Relaxed structures: B2CTe

Sheets with different numbers of (0001) layers were taken from layered B2CTe, stacked as in the bulk. Indices refer to the conventional cell of the ordered crystal (R3m). Each sheet stands free in vacuum, and its atoms and in-plane lattice relaxed.

B2CTe (R3m), relaxed in rVV10:
{"group": "R3m", "cell": {"a": 3.115, "c": 18.676}, "sites": [["B", "3a", 0, 0, 0.0896], ["B", "3a", 0, 0, 0.6623], ["C", "3a", 0, 0, 0.0045], ["Te", "3a", 0, 0, 0.4936]]}

A sheet of B2CTe (R3m), 1 layer, relaxed in rVV10:
4
Lattice="3.1391 0 0 -1.5696 2.7186 0 0 0 16.0515" pbc="T T F"
Te 0 1.812 6.545
B 1.57 0.906 7.796
C 1.57 0.906 9.41
B 0 0 9.565

A sheet of B2CTe (R3m), 2 layers, relaxed in rVV10:
8
Lattice="3.0967 0 0 -1.5483 2.6818 0 0 0 22.4123" pbc="T T F"
Te 0 1.788 6.557
B 1.548 0.894 7.921
C 1.548 0.894 9.499
B 0 0 9.656
Te 0 0 12.762
B 0 1.788 14.123
C 0 1.788 15.708
B 1.548 0.894 15.848

A sheet of B2CTe (R3m), 3 layers, relaxed in rVV10:
12
Lattice="3.0979 0 0 -1.549 2.6829 0 0 0 28.7731" pbc="T T F"
Te 0 1.789 6.64
B 1.549 0.894 8.001
C 1.549 0.894 9.578
B 0 0 9.741
Te 0 0 12.832
B 0 1.789 14.196
C 0 1.789 15.776
B 1.549 0.894 15.927
Te 1.549 0.894 19.048
B 0 0 20.409
C 0 0 21.994
B 0 1.789 22.134

A sheet of B2CTe (R3m), 4 layers, relaxed in rVV10:
16
Lattice="3.0975 0 0 -1.5487 2.6825 0 0 0 35.1339" pbc="T T F"
Te 0 1.788 6.657
B 1.549 0.894 8.02
C 1.549 0.894 9.598
B 0 0 9.755
Te 0 0 12.89
B 0 1.788 14.251
C 0 1.788 15.831
B 1.549 0.894 15.985
Te 1.549 0.894 19.145
B 0 0 20.507
C 0 0 22.087
B 0 1.788 22.239
Te 0 1.788 25.392
B 1.549 0.894 26.752
C 1.549 0.894 28.337
B 0 0 28.477
